Relaxed structures: CoAsS

In CoAsS, one As atom in 8 was replaced by Se or Sb. All runs used one cell of 24 atoms, in which the atoms and the lattice relaxed.

Se substituting for As in CoAsS (P213), 1 in 8, relaxed in r2SCAN (VASP):
{"group": "R3", "cell": {"a": 7.879, "c": 19.264}, "sites": [["As", "3a", 0, 0, 0.6898], ["As", "9b", 0.0869, 0.6721, 0.1031], ["As", "9b", 0.0876, 0.6734, 0.6038], ["Co", "3a", 0, 0, 0.0033], ["Co", "3a", 0, 0, 0.5032], ["Co", "9b", 0.0051, 0.4959, 0.9985], ["Co", "9b", 0.0051, 0.4963, 0.4989], ["S", "3a", 0, 0, 0.3095], ["S", "3a", 0, 0, 0.8098], ["S", "9b", 0.0105, 0.254, 0.5639], ["S", "9b", 0.0107, 0.2557, 0.0634], ["Se", "3a", 0, 0, 0.1897]]}

Se substituting for As in CoAsS (P213), 1 in 8, relaxed in PBEsol (Quantum ESPRESSO):
{"group": "R3", "cell": {"a": 7.793, "c": 19.086}, "sites": [["As", "3a", 0, 0, 0.3115], ["As", "9b", 0.002, 0.7518, 0.5631], ["As", "9b", 0.0028, 0.7521, 0.0625], ["Co", "3a", 0, 0, 0.4952], ["Co", "3a", 0, 0, 0.9953], ["Co", "9b", 0.1602, 0.3389, 0.8348], ["Co", "9b", 0.1608, 0.3408, 0.3352], ["S", "3a", 0, 0, 0.1891], ["S", "3a", 0, 0, 0.6894], ["S", "9b", 0.0869, 0.4125, 0.6037], ["S", "9b", 0.0884, 0.4141, 0.1031], ["Se", "3a", 0, 0, 0.8121]]}

Sb substituting for As in CoAsS (P213), 1 in 8, relaxed in r2SCAN (VASP):
{"group": "R3", "cell": {"a": 7.924, "c": 19.319}, "sites": [["As", "3a", 0, 0, 0.189], ["As", "9b", 0.0855, 0.6719, 0.6036], ["As", "9b", 0.0875, 0.6732, 0.1034], ["Co", "3a", 0, 0, 0.0032], ["Co", "3a", 0, 0, 0.5035], ["Co", "9b", 0.0038, 0.4959, 0.4992], ["Co", "9b", 0.015, 0.5007, 0.9979], ["S", "3a", 0, 0, 0.3074], ["S", "3a", 0, 0, 0.8145], ["S", "9b", 0.0098, 0.257, 0.5637], ["S", "9b", 0.0119, 0.2564, 0.0635], ["Sb", "3a", 0, 0, 0.6886]]}

Sb substituting for As in CoAsS (P213), 1 in 8, relaxed in PBEsol (Quantum ESPRESSO):
{"group": "R3", "cell": {"a": 7.851, "c": 19.101}, "sites": [["As", "3a", 0, 0, 0.3125], ["As", "9b", 0.002, 0.7505, 0.5626], ["As", "9b", 0.0032, 0.7525, 0.0628], ["Co", "3a", 0, 0, 0.4954], ["Co", "3a", 0, 0, 0.9948], ["Co", "9b", 0.1605, 0.3389, 0.3347], ["Co", "9b", 0.1652, 0.3501, 0.8358], ["S", "3a", 0, 0, 0.1916], ["S", "3a", 0, 0, 0.6846], ["S", "9b", 0.0846, 0.4111, 0.6035], ["S", "9b", 0.0878, 0.4119, 0.1035], ["Sb", "3a", 0, 0, 0.8124]]}
